Cubic Ti3AlGe from first principles

Ti3AlGe was built from Ti3AlC (Pm-3m) by replacing C by Ge.

Method
The geometry is from PBEsol (420 eV cutoff) under symmetry constraints. Values from the machine-learned potential PET-MAD-S 1.6 follow a separate relaxation.

Computing times, on virtual CPUs of a shared Intel Xeon (Granite Rapids) server
Method | k-points | One run
PBEsol | 9×9×9 | 17 s on 1 CPU
r2SCAN | 9×9×9 | 17 s on 1 CPU
PET-MAD-S 1.6 | n/a | under 1 s on 1 CPU
One run is the wall time to compute the 5-atom cell from scratch, at fixed geometry with those k-points, plus any analysis of its bands, orbitals and charges, which differs between methods.

A machine-learned potential finds that this structure, once disturbed, distorts and gains at least 529 meV per atom. The plasma energy is the unscreened one, from the bands' slopes on the Fermi surface, which was sampled on a fine grid of its own, and not on the k-mesh. It is not the plasmon's energy, which is shifted by transitions between bands. Among metals that have been measured, Drude fits to optical data mostly come within 10% of such values for simple and noble metals. They are up to about 40% lower for transition metals and their compounds, and lower still for strongly correlated ones. The product ρλ of resistivity and mean free path follows from the Fermi surface alone, which was sampled on a fine grid of its own, and not on the k-mesh. It assumes one mean free path λ for all electrons, and gives neither ρ nor λ by itself. The smaller it is, the less resistivity a thin film's or wire's surfaces add. As a guide to real films it is rough: among metals that have been measured, fits to resistivity against thickness match it for some, and are larger for most, at times tenfold.

Structure
The crystal is cubic (Pm-3m). Its primitive cell in extended XYZ format, in Å:
5
Lattice="4.6245 0 0 0 4.6245 0 0 0 4.6245" pbc="T T T"
Ge 2.312 2.312 2.312
Al 0 0 0
Ti 2.312 2.312 0
Ti 2.312 0 2.312
Ti 0 2.312 2.312

Properties
Property | PBEsol | PET-MAD-S 1.6
Formation energy (eV/atom) | 0.247 | 0.209
Volume per atom (Å³) | 19.78 | 20.24
Drude plasma energy (mean over directions), in eV | 2.35 | n/a
Resistivity times mean free path, ρλ (mean over directions), in 10⁻¹⁶ Ω m² | 18.2 | n/a

It has no band gap in PBEsol, and the states at the Fermi level are mainly Ti d.

Stability
At 0 K, PBEsol finds it unstable, with imaginary vibration at the zone centre (down to 122i cm⁻¹). In PBEsol it is unstable against its elements.